Crystal record: PdNiIn3 (P3m1)

The starting structure is that of Ni2In3 (P-3m1), with 1/2 of the Ni replaced by Pd in one ordered arrangement.

Structure relaxed by PBEsol in the program VASP. Relaxed separately: the machine-learned potential PET-OMat-S.

Computing times, on virtual CPUs of a shared server
Method | k-points | One run
PBEsol (VASP) | 10×10×7 | 2.1 min on 1 CPU
PET-OMat-S | n/a | under 1 s on 1 CPU
One run is the wall time to compute the 5-atom cell from scratch, at fixed geometry with those k-points, plus any analysis of its bands, orbitals and charges, which differs between methods.

The density of states is a broadened average over interpolated bands, and can be 20% or more from the value at the Fermi level itself. The properties listed below are for a state with no moment on Ni.

{"space_group": "P3m1 (No. 156)", "abc_angstrom": [4.439, 4.439, 5.426], "angles": [90, 90, 120], "sites": [["Ni", "1a", 0, 0, 0.1409], ["Pd", "1b", 0.3333, 0.6667, 0.8502], ["In", "1b", 0.3333, 0.6667, 0.3493], ["In", "1a", 0, 0, 0.6383], ["In", "1c", 0.6667, 0.3333, 0.0213]]}

Property | PBEsol | PET-OMat-S
Formation energy (eV/atom) | −0.340 | −0.303
Volume per atom (Å³) | 18.52 | 19.49
Bulk modulus (GPa) | 110 | 89
Density of states at E_F (states/eV per atom) | 0.31 | n/a
Shear modulus (GPa) | 50 | 38
Highest phonon at Γ (cm⁻¹) | 202 | 195

It has no band gap in PBEsol.

At 0 K, PBEsol finds no imaginary vibration at the zone centre.